Orthorhombic PbZn2SnSe4 from first principles

PbZn2SnSe4 was built from PbCd2SnS4 (Pmmm; itself made from PbCdTe2 by substitution) by replacing Cd by Zn, then replacing S by Se.

Method
We optimised the atoms and lattice with plane-wave r2SCAN in VASP, keeping the symmetry. For comparison we relaxed it with PBEsol (VASP) and the machine-learned potential PET-OMat-S.

Computing times, on virtual CPUs of a shared Intel Xeon server
Method | k-points | One run
r2SCAN (VASP) | 10×7×5 | not given
r2SCAN (GPAW) | 10×7×5 | 6.1 min on 8 CPUs
PBEsol (VASP) | 10×7×5 | not given
MVS (VASP) | 10×7×5 | not given
revTPSS (VASP) | 10×7×5 | not given
HSE06 (VASP) | 8×6×4 | not given
PET-OMat-S | n/a | under 1 s on 1 CPU
One run is the wall time to compute the 8-atom cell from scratch, at fixed geometry with those k-points, plus any analysis of its bands, orbitals and charges, which differs between methods. HSE06 (VASP) takes its exact exchange from every second k-point along each axis.

A machine-learned potential finds that this structure, once disturbed, distorts and gains at least 128 meV per atom. The density of states is a broadened average over interpolated bands, and can be 20% or more from the value at the Fermi level itself.

Structure
data_PbZn2SnSe4
_symmetry_space_group_name_H-M 'Pmmm'
_symmetry_Int_Tables_number 47
_cell_length_a 4.065
_cell_length_b 5.739
_cell_length_c 8.157
_cell_angle_alpha 90
_cell_angle_beta 90
_cell_angle_gamma 90
loop_
_atom_site_label
_atom_site_fract_x
_atom_site_fract_y
_atom_site_fract_z
Se1 0 0.5 0.2415
Se2 0.5 0 0
Se3 0.5 0 0.5
Zn1 0 0 0.2505
Sn1 0.5 0.5 0
Pb1 0.5 0.5 0.5

Properties
Property | r2SCAN | PBEsol | PET-OMat-S
Formation energy (eV/atom) | −0.401 | −0.333 | −0.340
Volume per atom (Å³) | 23.79 | 23.10 | 24.50
Density of states at E_F (states/eV per atom) | 0.19 | 0.22 | n/a

It has no band gap in r2SCAN, and the states at the Fermi level are mainly Se p and Zn s. It has none in HSE06 either.

Stability
At 0 K, PET-OMat-S finds it unstable, with imaginary vibration at the zone centre (down to 89i cm⁻¹).